Relaxed structures: MgZrPtAg

Films of MgZrPtAg with (110) faces were cut to different thicknesses. Each has the bulk's composition, and bare surfaces. The in-plane lattice was held at the bulk's, and all atoms relaxed.

The (110) surface of MgZrPtAg (F-43m), 4.6 Å film, relaxed in r2SCAN:
8
Lattice="6.6014 0 0 0 4.6679 0 0 0 15.3184" pbc="T T F"
Ag 1.463 0 5.947
Mg 3.37 2.334 6.154
Pt 5.178 0 6.603
Zr 6.493 2.334 7.075
Zr 3.192 0 8.243
Pt 1.877 2.334 8.715
Mg 0.07 0 9.164
Ag 4.763 2.334 9.372

The (110) surface of MgZrPtAg (F-43m), 4.6 Å film, relaxed in PBEsol:
8
Lattice="6.5581 0 0 0 4.6373 0 0 0 15.3184" pbc="T T F"
Ag 1.45 0 6.024
Mg 3.347 2.319 6.182
Pt 5.139 0 6.606
Zr 6.459 2.319 7.051
Zr 3.18 0 8.267
Pt 1.86 2.319 8.712
Mg 0.067 0 9.136
Ag 4.729 2.319 9.294

The (110) surface of MgZrPtAg (F-43m), 7.0 Å film, relaxed in r2SCAN:
12
Lattice="6.6014 0 0 0 4.6679 0 0 0 17.6367" pbc="T T F"
Ag 1.71 0 6.306
Mg 3.379 2.334 6.364
Zr 6.591 2.334 6.638
Pt 4.994 0 6.772
Mg 0.02 0 8.818
Zr 3.177 0 8.818
Pt 1.583 2.334 8.818
Ag 4.782 2.334 8.818
Pt 4.994 0 10.864
Zr 6.591 2.334 10.998
Ag 1.71 0 11.331
Mg 3.379 2.334 11.273

The (110) surface of MgZrPtAg (F-43m), 7.0 Å film, relaxed in PBEsol:
12
Lattice="6.5581 0 0 0 4.6373 0 0 0 17.6367" pbc="T T F"
Ag 1.676 0 6.37
Mg 3.348 2.319 6.372
Zr 6.54 2.319 6.653
Pt 4.969 0 6.774
Mg 0.033 0 8.818
Zr 3.175 0 8.818
Pt 1.593 2.319 8.818
Ag 4.759 2.319 8.818
Pt 4.969 0 10.863
Zr 6.54 2.319 10.984
Ag 1.676 0 11.267
Mg 3.348 2.319 11.265

The (110) surface of MgZrPtAg (F-43m), 9.3 Å film, relaxed in r2SCAN:
16
Lattice="6.6014 0 0 0 4.6679 0 0 0 19.9551" pbc="T T F"
Ag 1.789 0 5.864
Mg 3.577 2.334 6.197
Pt 5.115 0 6.773
Zr 0.235 2.334 6.791
Zr 2.982 0 8.476
Ag 4.804 2.334 8.821
Mg 6.495 0 8.936
Pt 1.41 2.334 9.081
Pt 4.711 0 10.874
Mg 3.194 2.334 11.019
Ag 1.503 0 11.134
Zr 6.283 2.334 11.479
Zr 3.536 0 13.164
Pt 1.814 2.334 13.182
Mg 0.276 0 13.758
Ag 5.089 2.334 14.091

The (110) surface of MgZrPtAg (F-43m), 9.3 Å film, relaxed in PBEsol:
16
Lattice="6.5581 0 0 0 4.6373 0 0 0 19.9551" pbc="T T F"
Ag 1.748 0 5.947
Mg 3.522 2.319 6.243
Pt 5.079 0 6.777
Zr 0.208 2.319 6.8
Zr 2.989 0 8.508
Ag 4.784 2.319 8.837
Mg 6.474 0 8.924
Pt 1.428 2.319 9.071
Pt 4.707 0 10.884
Mg 3.195 2.319 11.031
Ag 1.505 0 11.118
Zr 6.268 2.319 11.447
Zr 3.487 0 13.155
Pt 1.8 2.319 13.178
Mg 0.243 0 13.712
Ag 5.027 2.319 14.008
